Relaxed structures: MgTe

A uniaxial stress strained MgTe along [0001]. Positive strain is tensile. The atoms and the rest of the lattice relaxed, so that the only stress is the imposed one.

MgTe (P63mc), relaxed in PBE+D3 (VASP):
{"group": "P6_3mc", "cell": {"a": 4.55, "c": 7.405}, "sites": [["Mg", "2b", "1/3", "2/3", 0.9968], ["Te", "2b", "1/3", "2/3", 0.3732]]}

MgTe (P63mc), +0.8% uniaxial strain along [0001], relaxed in PBE (Quantum ESPRESSO):
{"group": "P6_3mc", "cell": {"a": 4.597, "c": 7.561}, "sites": [["Mg", "2b", "1/3", "2/3", 0.9978], ["Te", "2b", "1/3", "2/3", 0.3722]]}

MgTe (P63mc), +1.6% uniaxial strain along [0001], relaxed in PBE (Quantum ESPRESSO):
{"group": "P6_3mc", "cell": {"a": 4.587, "c": 7.621}, "sites": [["Mg", "2b", "1/3", "2/3", 0.9987], ["Te", "2b", "1/3", "2/3", 0.3713]]}

MgTe (P63mc), +2.4% uniaxial strain along [0001], relaxed in PBE (Quantum ESPRESSO):
{"group": "P6_3mc", "cell": {"a": 4.577, "c": 7.681}, "sites": [["Mg", "2b", "1/3", "2/3", 0.9995], ["Te", "2b", "1/3", "2/3", 0.3705]]}

MgTe (P63mc), +2.4% uniaxial strain along [0001], relaxed in PBE+D3 (VASP):
{"group": "P6_3mc", "cell": {"a": 4.517, "c": 7.583}, "sites": [["Mg", "2b", "1/3", "2/3", 0.9999], ["Te", "2b", "1/3", "2/3", 0.3701]]}

MgTe (P63mc), +2.4% uniaxial strain along [0001], other dimensions held, relaxed in PBE (Quantum ESPRESSO):
{"group": "P6_3mc", "cell": {"a": 4.608, "c": 7.681}, "sites": [["Mg", "2b", "1/3", "2/3", 0.9988], ["Te", "2b", "1/3", "2/3", 0.3712]]}
